Relaxed structures: Ru2Rh3Pt2

In Ru2Rh3Pt2, a fraction x of the Ru atoms was replaced by Ir. Every composition used one cell of 7 atoms with 2 of these sites, and the atoms and the lattice relaxed.

Ru2Rh3Pt2 (C2/m), relaxed in PBEsol (our DFT code):
{"group": "C2/m", "cell": {"a": 8.542, "b": 3.801, "c": 6.035, "beta": 98.0}, "sites": [["Pt", "4i", 0.0711, 0.5, 0.7218], ["Rh", "2a", 0, 0, 0], ["Rh", "4i", 0.1455, 0, 0.4323], ["Ru", "4i", 0.217, 0.5, 0.1415]]}

Ru2Rh3Pt2 (C2/m), relaxed in vdW-DF-cx (VASP):
{"group": "C2/m", "cell": {"a": 8.557, "b": 3.807, "c": 6.044, "beta": 98.0}, "sites": [["Pt", "4i", 0.071, 0.5, 0.7219], ["Rh", "2a", 0, 0, 0], ["Rh", "4i", 0.1457, 0, 0.4322], ["Ru", "4i", 0.2171, 0.5, 0.1414]]}

Ru2Rh3Pt2 (C2/m), relaxed in BEEF-vdW (VASP):
{"group": "C2/m", "cell": {"a": 8.693, "b": 3.865, "c": 6.142, "beta": 98.01}, "sites": [["Pt", "4i", 0.071, 0.5, 0.7222], ["Rh", "2a", 0, 0, 0], ["Rh", "4i", 0.1457, 0, 0.4324], ["Ru", "4i", 0.2173, 0.5, 0.1408]]}

Ru2Rh3Pt2 (C2/m), relaxed in r2SCAN+SOC (our DFT code):
{"group": "C2/m", "cell": {"a": 8.59, "b": 3.819, "c": 6.068, "beta": 98.0}, "sites": [["Pt", "4i", 0.0709, 0.5, 0.722], ["Rh", "2a", 0, 0, 0], ["Rh", "4i", 0.1456, 0, 0.4328], ["Ru", "4i", 0.2174, 0.5, 0.141]]}

Ru2Rh3Pt2 (C2/m), relaxed in HSE06 (our DFT code):
{"group": "C2/m", "cell": {"a": 8.551, "b": 3.789, "c": 6.039, "beta": 97.96}, "sites": [["Pt", "4i", 0.0704, 0.5, 0.7234], ["Rh", "2a", 0, 0, 0], ["Rh", "4i", 0.1458, 0, 0.4343], ["Ru", "4i", 0.2182, 0.5, 0.1414]]}

Ru2Rh3Pt2 (C2/m), relaxed in HSE12s (our DFT code):
{"group": "C2/m", "cell": {"a": 8.528, "b": 3.778, "c": 6.025, "beta": 97.95}, "sites": [["Pt", "4i", 0.0703, 0.5, 0.7235], ["Rh", "2a", 0, 0, 0], ["Rh", "4i", 0.1459, 0, 0.4344], ["Ru", "4i", 0.2181, 0.5, 0.1418]]}

Ru2Rh3Pt2 (C2/m), relaxed in LDA (SIESTA):
{"group": "C2/m", "cell": {"a": 8.496, "b": 3.781, "c": 6.003, "beta": 98.0}, "sites": [["Pt", "4i", 0.071, 0.5, 0.7217], ["Rh", "2a", 0, 0, 0], ["Rh", "4i", 0.1455, 0, 0.4323], ["Ru", "4i", 0.217, 0.5, 0.1416]]}

IrRuRh3Pt2 (Cm), relaxed in PBEsol (our DFT code):
{"group": "Cm", "cell": {"a": 8.561, "b": 3.815, "c": 6.048, "beta": 98.16}, "sites": [["Ir", "2a", 0.2168, 0.5, 0.1419], ["Pt", "2a", 0.0711, 0.5, 0.7204], ["Pt", "2a", 0.43, 0, 0.2807], ["Rh", "2a", 0.1449, 0, 0.4331], ["Rh", "2a", 0.3534, 0.5, 0.5694], ["Rh", "2a", 0.4992, 0.5, 0.9968], ["Ru", "2a", 0.2845, 0, 0.8576]]}

IrRuRh3Pt2 (Cm), relaxed in vdW-DF-cx (VASP):
{"group": "Cm", "cell": {"a": 8.58, "b": 3.823, "c": 6.06, "beta": 98.16}, "sites": [["Ir", "2a", 0.2168, 0.5, 0.1419], ["Pt", "2a", 0.0711, 0.5, 0.7202], ["Pt", "2a", 0.4302, 0, 0.2809], ["Rh", "2a", 0.1449, 0, 0.4334], ["Rh", "2a", 0.3533, 0.5, 0.5697], ["Rh", "2a", 0.4991, 0.5, 0.9965], ["Ru", "2a", 0.2846, 0, 0.8574]]}

IrRuRh3Pt2 (Cm), relaxed in BEEF-vdW (VASP):
{"group": "Cm", "cell": {"a": 8.711, "b": 3.881, "c": 6.151, "beta": 98.16}, "sites": [["Ir", "2a", 0.2171, 0.5, 0.1414], ["Pt", "2a", 0.0711, 0.5, 0.7208], ["Pt", "2a", 0.4303, 0, 0.2805], ["Rh", "2a", 0.1451, 0, 0.4331], ["Rh", "2a", 0.3531, 0.5, 0.5692], ["Rh", "2a", 0.4991, 0.5, 0.9966], ["Ru", "2a", 0.2843, 0, 0.8584]]}

IrRuRh3Pt2 (Cm), relaxed in r2SCAN+SOC (our DFT code):
{"group": "Cm", "cell": {"a": 8.608, "b": 3.835, "c": 6.079, "beta": 98.15}, "sites": [["Ir", "2a", 0.217, 0.5, 0.1418], ["Pt", "2a", 0.071, 0.5, 0.7206], ["Pt", "2a", 0.4304, 0, 0.2806], ["Rh", "2a", 0.145, 0, 0.4334], ["Rh", "2a", 0.3533, 0.5, 0.5688], ["Rh", "2a", 0.4991, 0.5, 0.9967], ["Ru", "2a", 0.2842, 0, 0.858]]}

IrRuRh3Pt2 (Cm), relaxed in HSE06 (our DFT code):
{"group": "Cm", "cell": {"a": 8.571, "b": 3.806, "c": 6.049, "beta": 98.16}, "sites": [["Ir", "2a", 0.2179, 0.5, 0.1425], ["Pt", "2a", 0.0706, 0.5, 0.7218], ["Pt", "2a", 0.4315, 0, 0.2794], ["Rh", "2a", 0.145, 0, 0.4353], ["Rh", "2a", 0.352, 0.5, 0.5671], ["Rh", "2a", 0.4988, 0.5, 0.9957], ["Ru", "2a", 0.2842, 0, 0.8581]]}

IrRuRh3Pt2 (Cm), relaxed in HSE12s (our DFT code):
{"group": "Cm", "cell": {"a": 8.552, "b": 3.795, "c": 6.034, "beta": 98.16}, "sites": [["Ir", "2a", 0.2179, 0.5, 0.1431], ["Pt", "2a", 0.0705, 0.5, 0.7219], ["Pt", "2a", 0.4317, 0, 0.2789], ["Rh", "2a", 0.1451, 0, 0.4357], ["Rh", "2a", 0.3519, 0.5, 0.5668], ["Rh", "2a", 0.4987, 0.5, 0.9958], ["Ru", "2a", 0.2842, 0, 0.8579]]}

IrRuRh3Pt2 (Cm), relaxed in LDA (SIESTA):
{"group": "Cm", "cell": {"a": 8.515, "b": 3.793, "c": 6.014, "beta": 98.15}, "sites": [["Ir", "2a", 0.2168, 0.5, 0.142], ["Pt", "2a", 0.0711, 0.5, 0.7202], ["Pt", "2a", 0.4301, 0, 0.2809], ["Rh", "2a", 0.1447, 0, 0.433], ["Rh", "2a", 0.3535, 0.5, 0.5695], ["Rh", "2a", 0.4992, 0.5, 0.9968], ["Ru", "2a", 0.2846, 0, 0.8576]]}

Ir2Rh3Pt2 (C2/m), relaxed in PBEsol (our DFT code):
{"group": "C2/m", "cell": {"a": 8.576, "b": 3.831, "c": 6.059, "beta": 98.2}, "sites": [["Ir", "4i", 0.2153, 0.5, 0.1426], ["Pt", "4i", 0.0702, 0.5, 0.7176], ["Rh", "2a", 0, 0, 0], ["Rh", "4i", 0.1459, 0, 0.4311]]}

Ir2Rh3Pt2 (C2/m), relaxed in BEEF-vdW (VASP):
{"group": "C2/m", "cell": {"a": 8.724, "b": 3.897, "c": 6.162, "beta": 98.23}, "sites": [["Ir", "4i", 0.2154, 0.5, 0.1419], ["Pt", "4i", 0.0701, 0.5, 0.7178], ["Rh", "2a", 0, 0, 0], ["Rh", "4i", 0.1462, 0, 0.4311]]}

Ir2Rh3Pt2 (C2/m), relaxed in HSE06 (our DFT code):
{"group": "C2/m", "cell": {"a": 8.59, "b": 3.827, "c": 6.054, "beta": 98.27}, "sites": [["Ir", "4i", 0.2154, 0.5, 0.1426], ["Pt", "4i", 0.0692, 0.5, 0.7188], ["Rh", "2a", 0, 0, 0], ["Rh", "4i", 0.1469, 0, 0.4334]]}

Ir2Rh3Pt2 (C2/m), relaxed in HSE12s (our DFT code):
{"group": "C2/m", "cell": {"a": 8.574, "b": 3.815, "c": 6.037, "beta": 98.29}, "sites": [["Ir", "4i", 0.2155, 0.5, 0.1428], ["Pt", "4i", 0.0691, 0.5, 0.719], ["Rh", "2a", 0, 0, 0], ["Rh", "4i", 0.147, 0, 0.4336]]}

Ir2Rh3Pt2 (C2/m), relaxed in LDA (SIESTA):
{"group": "C2/m", "cell": {"a": 8.527, "b": 3.807, "c": 6.026, "beta": 98.2}, "sites": [["Ir", "4i", 0.2151, 0.5, 0.1427], ["Pt", "4i", 0.0704, 0.5, 0.7174], ["Rh", "2a", 0, 0, 0], ["Rh", "4i", 0.1458, 0, 0.431]]}
